Relaxed structures: WTiSi2

In WTiSi2, every Ti atom was replaced by V, Zr, Nb or Hf. Each began in the structure of WTiSi2, and the atoms and the lattice relaxed within its symmetry.

WTiSi2 (Pmc21), unstable to distortion according to a learned potential, relaxed in PBE:
{"group": "Pmc2_1", "cell": {"a": 3.958, "b": 4.847, "c": 6.058}, "sites": [["Si", "2a", 0, 0.3933, 0.0439], ["Si", "2b", 0.5, 0.105, 0.9556], ["Ti", "2b", 0.5, 0.3881, 0.3244], ["W", "2a", 0, 0.1127, 0.6761]]}

WVSi2 (Pmc21), held on the lattice of WTiSi2, spin-polarized, relaxed in PBE:
{"group": "Pmc2_1", "cell": {"a": 3.959, "b": 4.847, "c": 6.057}, "sites": [["Si", "2a", 0, 0.4043, 0.0462], ["Si", "2b", 0.5, 0.1035, 0.9542], ["V", "2b", 0.5, 0.3907, 0.3207], ["W", "2a", 0, 0.1066, 0.679]]}
